Computed properties of MgCd3Pt4In4 (P-43m)

This crystal was built from MgPtIn (F-43m) by replacing 75% of the Mg by Cd in an ordered pattern.

r2SCAN: meta-GGA DFT, gave the structure
HISS: hybrid DFT, relaxed for itself
PBEsol: plane-wave DFT, relaxed for itself
r2SCAN+rVV10+SOC: meta-GGA DFT, relaxed for itself

Computing times, on virtual CPUs of a shared Intel Xeon server
Method | k-points | One run
r2SCAN | 5×5×5 | 1.9 min on 1 CPU
PBEsol | 5×5×5 | 92 s on 1 CPU
r2SCAN+rVV10+SOC | 5×5×5 | 4.1 min on 2 CPUs
HISS | 5×5×5 | 3.4 min on 12 CPUs
One run is the wall time to compute the 12-atom cell from scratch, at fixed geometry with those k-points, plus any analysis of its bands, orbitals and charges, which differs between methods.

HISS tends to make a metal's bands too wide and its moments too large, so a GGA is often nearer to measurement. HISS is a doubly range-separated hybrid on PBE, with exact exchange only at middle range. The density of states is a broadened average over interpolated bands, and can be 20% or more from the value at the Fermi level itself. The k-mesh alone can make changes of about 3% in the density of states, so its trend here is hardly resolved.

Cubic, P-43m (No. 215), with a = 6.374 Å
Cd 3d (0, 0, 1/2)
Mg 1b (1/2, 1/2, 1/2)
In 3c (0, 1/2, 1/2), 1a (0, 0, 0)
Pt 4e (0.253, 0.253, 0.747)

At 0 K, r2SCAN finds no imaginary vibration at the zone centre.

Property | Method and value
Formation energy (eV/atom) | r2SCAN gives −0.521, PBEsol gives −0.404, r2SCAN+rVV10+SOC gives −0.459
Volume per atom (Å³) | r2SCAN gives 21.58, HISS gives 21.52, PBEsol gives 21.20, r2SCAN+rVV10+SOC gives 21.21
Bulk modulus (GPa) | PBEsol gives 99
Density of states within 0.4 eV of E_F (states/eV per atom) | r2SCAN gives 0.40, HISS gives 0.36, PBEsol gives 0.42, r2SCAN+rVV10+SOC gives 0.41
Shear modulus (GPa) | PBEsol gives 19
Debye temperature from elasticity (K) | PBEsol gives 166

It has no band gap in r2SCAN. It has none in HISS either.